Relaxed structures: InGaSSe

Sheets with different numbers of (0001) layers were taken from layered InGaSSe, stacked as in the bulk. Each sheet stands free in vacuum, and its atoms and in-plane lattice relaxed.

A sheet of InGaSSe (P3m1), 2 layers, relaxed in PBE+D3(BJ) (GPAW):
8
Lattice="3.8087 0 0 -1.9044 3.2984 0 0 0 26.0408" pbc="T T F"
S 0 2.199 6.483
Ga 1.904 1.099 7.495
In 1.904 1.099 10.114
Se 0 2.199 11.518
S 1.904 1.099 14.539
In 0 2.199 15.76
Ga 0 2.199 18.381
Se 1.904 1.099 19.562

A sheet of InGaSSe (P3m1), 4 layers, relaxed in PBE+D3(BJ) (GPAW):
16
Lattice="3.8101 0 0 -1.9051 3.2997 0 0 0 42.1512" pbc="T T F"
S 0 2.2 6.493
Ga 1.905 1.1 7.505
In 1.905 1.1 10.123
Se 0 2.2 11.526
S 1.905 1.1 14.533
In 0 2.2 15.753
Ga 0 2.2 18.371
Se 1.905 1.1 19.546
S 0 2.2 22.609
Ga 1.905 1.1 23.616
In 1.905 1.1 26.232
Se 0 2.2 27.634
S 1.905 1.1 30.641
In 0 2.2 31.861
Ga 0 2.2 34.481
Se 1.905 1.1 35.662
